Relaxed structures: Ba3MoO6

Biaxial strain was applied to Ba3MoO6 in the (001) plane. Positive strain is tensile. Indices refer to the conventional cell of the ordered crystal (C2/m). The atoms and the rest of the lattice relaxed, so that the only stress is the imposed one.

Ba3MoO6 (C2/m), relaxed in AM05 (Quantum ESPRESSO):
{"group": "C2/m", "cell": {"a": 10.473, "b": 6.091, "c": 6.304, "beta": 123.08}, "sites": [["Ba", "2a", 0, 0, 0], ["Ba", "4i", 0.2425, 0, 0.7242], ["Mo", "2d", 0, 0.5, 0.5], ["O", "4i", 0.2033, 0.5, 0.8014], ["O", "8j", 0.0606, 0.2768, 0.3537]]}

Ba3MoO6 (C2/m), relaxed in HISS+SOC (our DFT code):
{"group": "C2/m", "cell": {"a": 10.445, "b": 6.06, "c": 6.266, "beta": 123.35}, "sites": [["Ba", "2a", 0, 0, 0], ["Ba", "4i", 0.2429, 0, 0.7269], ["Mo", "2d", 0, 0.5, 0.5], ["O", "4i", 0.2029, 0.5, 0.7979], ["O", "8j", 0.0581, 0.2787, 0.3527]]}

Ba3MoO6 (C2/m), -0.75% biaxial strain in the (001) plane, relaxed in r2SCAN (our DFT code):
{"group": "C2/m", "cell": {"a": 10.425, "b": 6.045, "c": 6.332, "beta": 122.8}, "sites": [["Ba", "2a", 0, 0, 0], ["Ba", "4i", 0.2413, 0, 0.7257], ["Mo", "2d", 0, 0.5, 0.5], ["O", "4i", 0.2036, 0.5, 0.7982], ["O", "8j", 0.0599, 0.2754, 0.3534]]}

Ba3MoO6 (C2/m), -0.75% biaxial strain in the (001) plane, relaxed in PBEsol (our DFT code):
{"group": "C2/m", "cell": {"a": 10.312, "b": 5.99, "c": 6.282, "beta": 122.53}, "sites": [["Ba", "2a", 0, 0, 0], ["Ba", "4i", 0.2411, 0, 0.7241], ["Mo", "2d", 0, 0.5, 0.5], ["O", "4i", 0.2037, 0.5, 0.8014], ["O", "8j", 0.0625, 0.2737, 0.3549]]}

Ba3MoO6 (C2/m), -0.75% biaxial strain in the (001) plane, relaxed in HSE06 (our DFT code):
{"group": "C2/m", "cell": {"a": 10.395, "b": 6.042, "c": 6.298, "beta": 122.72}, "sites": [["Ba", "2a", 0, 0, 0], ["Ba", "4i", 0.2412, 0, 0.7236], ["Mo", "2d", 0, 0.5, 0.5], ["O", "4i", 0.2024, 0.5, 0.7969], ["O", "8j", 0.0598, 0.2767, 0.3536]]}

Ba3MoO6 (C2/m), -0.75% biaxial strain in the (001) plane, relaxed in HISS+SOC (our DFT code):
{"group": "C2/m", "cell": {"a": 10.366, "b": 6.014, "c": 6.282, "beta": 122.78}, "sites": [["Ba", "2a", 0, 0, 0], ["Ba", "4i", 0.2412, 0, 0.7254], ["Mo", "2d", 0, 0.5, 0.5], ["O", "4i", 0.2022, 0.5, 0.7957], ["O", "8j", 0.0591, 0.2772, 0.3538]]}

Ba3MoO6 (C2/m), +0.75% biaxial strain in the (001) plane, relaxed in r2SCAN (our DFT code):
{"group": "C2/m", "cell": {"a": 10.582, "b": 6.137, "c": 6.3, "beta": 123.96}, "sites": [["Ba", "2a", 0, 0, 0], ["Ba", "4i", 0.2447, 0, 0.7288], ["Mo", "2d", 0, 0.5, 0.5], ["O", "4i", 0.2052, 0.5, 0.8026], ["O", "8j", 0.0577, 0.2785, 0.3511]]}

Ba3MoO6 (C2/m), +0.75% biaxial strain in the (001) plane, relaxed in PBEsol (our DFT code):
{"group": "C2/m", "cell": {"a": 10.469, "b": 6.081, "c": 6.251, "beta": 123.67}, "sites": [["Ba", "2a", 0, 0, 0], ["Ba", "4i", 0.2444, 0, 0.7266], ["Mo", "2d", 0, 0.5, 0.5], ["O", "4i", 0.2052, 0.5, 0.8058], ["O", "8j", 0.0605, 0.2769, 0.3529]]}

Ba3MoO6 (C2/m), +0.75% biaxial strain in the (001) plane, relaxed in HSE06 (our DFT code):
{"group": "C2/m", "cell": {"a": 10.553, "b": 6.133, "c": 6.265, "beta": 123.86}, "sites": [["Ba", "2a", 0, 0, 0], ["Ba", "4i", 0.2448, 0, 0.7274], ["Mo", "2d", 0, 0.5, 0.5], ["O", "4i", 0.2038, 0.5, 0.8015], ["O", "8j", 0.0577, 0.2798, 0.3514]]}

Ba3MoO6 (C2/m), +0.75% biaxial strain in the (001) plane, relaxed in HISS+SOC (our DFT code):
{"group": "C2/m", "cell": {"a": 10.523, "b": 6.105, "c": 6.252, "beta": 123.92}, "sites": [["Ba", "2a", 0, 0, 0], ["Ba", "4i", 0.2446, 0, 0.7285], ["Mo", "2d", 0, 0.5, 0.5], ["O", "4i", 0.2036, 0.5, 0.8], ["O", "8j", 0.057, 0.2803, 0.3515]]}

Ba3MoO6 (C2/m), +1.5% biaxial strain in the (001) plane, relaxed in r2SCAN (our DFT code):
{"group": "C2/m", "cell": {"a": 10.661, "b": 6.182, "c": 6.286, "beta": 124.54}, "sites": [["Ba", "2a", 0, 0, 0], ["Ba", "4i", 0.2464, 0, 0.7306], ["Mo", "2d", 0, 0.5, 0.5], ["O", "4i", 0.2061, 0.5, 0.8047], ["O", "8j", 0.0565, 0.2801, 0.3497]]}

Ba3MoO6 (C2/m), +1.5% biaxial strain in the (001) plane, relaxed in PBEsol (our DFT code):
{"group": "C2/m", "cell": {"a": 10.546, "b": 6.126, "c": 6.236, "beta": 124.25}, "sites": [["Ba", "2a", 0, 0, 0], ["Ba", "4i", 0.2463, 0, 0.7283], ["Mo", "2d", 0, 0.5, 0.5], ["O", "4i", 0.2061, 0.5, 0.808], ["O", "8j", 0.0594, 0.2785, 0.3516]]}

Ba3MoO6 (C2/m), +1.5% biaxial strain in the (001) plane, relaxed in AM05 (Quantum ESPRESSO):
{"group": "C2/m", "cell": {"a": 10.628, "b": 6.181, "c": 6.273, "beta": 124.16}, "sites": [["Ba", "2a", 0, 0, 0], ["Ba", "4i", 0.2461, 0, 0.7272], ["Mo", "2d", 0, 0.5, 0.5], ["O", "4i", 0.2048, 0.5, 0.8056], ["O", "8j", 0.0586, 0.2799, 0.3515]]}

Ba3MoO6 (C2/m), +1.5% biaxial strain in the (001) plane, relaxed in HSE06 (our DFT code):
{"group": "C2/m", "cell": {"a": 10.631, "b": 6.179, "c": 6.25, "beta": 124.4}, "sites": [["Ba", "2a", 0, 0, 0], ["Ba", "4i", 0.2466, 0, 0.7291], ["Mo", "2d", 0, 0.5, 0.5], ["O", "4i", 0.2045, 0.5, 0.8035], ["O", "8j", 0.0566, 0.2813, 0.3501]]}

Ba3MoO6 (C2/m), +1.5% biaxial strain in the (001) plane, relaxed in HISS+SOC (our DFT code):
{"group": "C2/m", "cell": {"a": 10.602, "b": 6.15, "c": 6.237, "beta": 124.49}, "sites": [["Ba", "2a", 0, 0, 0], ["Ba", "4i", 0.2464, 0, 0.7302], ["Mo", "2d", 0, 0.5, 0.5], ["O", "4i", 0.2043, 0.5, 0.802], ["O", "8j", 0.0558, 0.2818, 0.3502]]}

Ba3MoO6 (C2/m), +1.5% biaxial strain in the (001) plane, other dimensions held, relaxed in r2SCAN (our DFT code):
{"group": "C2/m", "cell": {"a": 10.661, "b": 6.182, "c": 6.345, "beta": 123.78}, "sites": [["Ba", "2a", 0, 0, 0], ["Ba", "4i", 0.2439, 0, 0.7261], ["Mo", "2d", 0, 0.5, 0.5], ["O", "4i", 0.2038, 0.5, 0.8], ["O", "8j", 0.0575, 0.2792, 0.3515]]}

Ba3MoO6 (C2/m), +1.5% biaxial strain in the (001) plane, other dimensions held, relaxed in PBEsol (our DFT code):
{"group": "C2/m", "cell": {"a": 10.546, "b": 6.126, "c": 6.294, "beta": 123.49}, "sites": [["Ba", "2a", 0, 0, 0], ["Ba", "4i", 0.2438, 0, 0.7239], ["Mo", "2d", 0, 0.5, 0.5], ["O", "4i", 0.2037, 0.5, 0.8034], ["O", "8j", 0.0604, 0.2776, 0.3534]]}

Ba3MoO6 (C2/m), +1.5% biaxial strain in the (001) plane, other dimensions held, relaxed in HSE06 (our DFT code):
{"group": "C2/m", "cell": {"a": 10.631, "b": 6.179, "c": 6.309, "beta": 123.68}, "sites": [["Ba", "2a", 0, 0, 0], ["Ba", "4i", 0.2441, 0, 0.7243], ["Mo", "2d", 0, 0.5, 0.5], ["O", "4i", 0.2022, 0.5, 0.799], ["O", "8j", 0.0577, 0.2805, 0.3521]]}

Ba3MoO6 (C2/m), +1.5% biaxial strain in the (001) plane, other dimensions held, relaxed in HISS+SOC (our DFT code):
{"group": "C2/m", "cell": {"a": 10.601, "b": 6.15, "c": 6.295, "beta": 123.74}, "sites": [["Ba", "2a", 0, 0, 0], ["Ba", "4i", 0.2439, 0, 0.7257], ["Mo", "2d", 0, 0.5, 0.5], ["O", "4i", 0.202, 0.5, 0.7976], ["O", "8j", 0.057, 0.281, 0.3522]]}
